Sn9Si7 (Pm)

Sn9Si7 was derived from Ge9Si7 (Pm; itself made from Ge by substitution) by replacing Ge by Sn.

The geometry is from PBEsol (VASP, 520 eV cutoff) under symmetry constraints. Values from the machine-learned potential PET-MAD-S 1.6 follow a separate relaxation.

Computing times, on virtual CPUs of a shared server
Method | k-points | One run
PBEsol (VASP) | 3×6×2 | not given
rSCAN (GPAW) | 3×6×2 | 14 min on 8 CPUs
PET-MAD-S 1.6 | n/a | under 1 s on 1 CPU
One run is the wall time to compute the 16-atom cell from scratch, at fixed geometry with those k-points, plus any analysis of its bands, orbitals and charges, which differs between methods.

The crystal is monoclinic (Pm). Its primitive cell in POSCAR format:
Sn9Si7
1.0
0 0.0062 -7.3983
-4.2648 0 0
0 14.0537 -0.0154
Si Sn
7 9
Direct
0.9924 0 0.4115
0.0014 0 0.9032
0.9983 0 0.071
0.1651 0.5 0.8592
0.5031 0.5 0.8898
0.673 0 0.6765
0.6716 0 0.8467
0.9833 0 0.5952
0.8486 0.5 0.3408
0.1617 0.5 0.6748
0.8524 0.5 0.1402
0.5035 0.5 0.4156
0.5163 0.5 0.6139
0.5033 0.5 0.0727
0.3126 0 0.3445
0.3136 0 0.1444

At 0 K, PET-MAD-S 1.6 finds no imaginary vibration in a supercell of 32 atoms. In PBEsol it is unstable against its elements.

Property | PBEsol | PET-MAD-S 1.6
Formation energy (eV/atom) | 0.162 | 0.181
Volume per atom (Å³) | 27.71 | 28.20
Bulk modulus (GPa) | n/a | 54

It has no band gap in PBEsol. The tight-binding model GFN1-xTB has no result, as it relaxes the crystal to another structure.